Relaxed structures: In3GaAs2Sb2

In In3GaAs2Sb2, every Sb atom was replaced by P or Bi. Each began in the structure of In3GaAs2Sb2, and the atoms and the lattice relaxed within its symmetry.

In3GaAs2P2 (R3m), relaxed in PBE (VASP):
{"group": "R3m", "cell": {"a": 4.216, "c": 41.452}, "sites": [["As", "3a", 0, 0, 0.0018], ["As", "3a", 0, 0, 0.2472], ["Ga", "3a", 0, 0, 0.438], ["In", "3a", 0, 0, 0.1829], ["In", "3a", 0, 0, 0.6923], ["In", "3a", 0, 0, 0.9376], ["P", "3a", 0, 0, 0.4956], ["P", "3a", 0, 0, 0.7546]]}

In3GaAs2Bi2 (R3m), held on the lattice of In3GaAs2Sb2, relaxed in PBE (VASP):
{"group": "R3m", "cell": {"a": 4.462, "c": 43.757}, "sites": [["As", "3a", 0, 0, 0.0016], ["As", "3a", 0, 0, 0.7469], ["Bi", "3a", 0, 0, 0.2507], ["Bi", "3a", 0, 0, 0.501], ["Ga", "3a", 0, 0, 0.5633], ["In", "3a", 0, 0, 0.0623], ["In", "3a", 0, 0, 0.3173], ["In", "3a", 0, 0, 0.807]]}
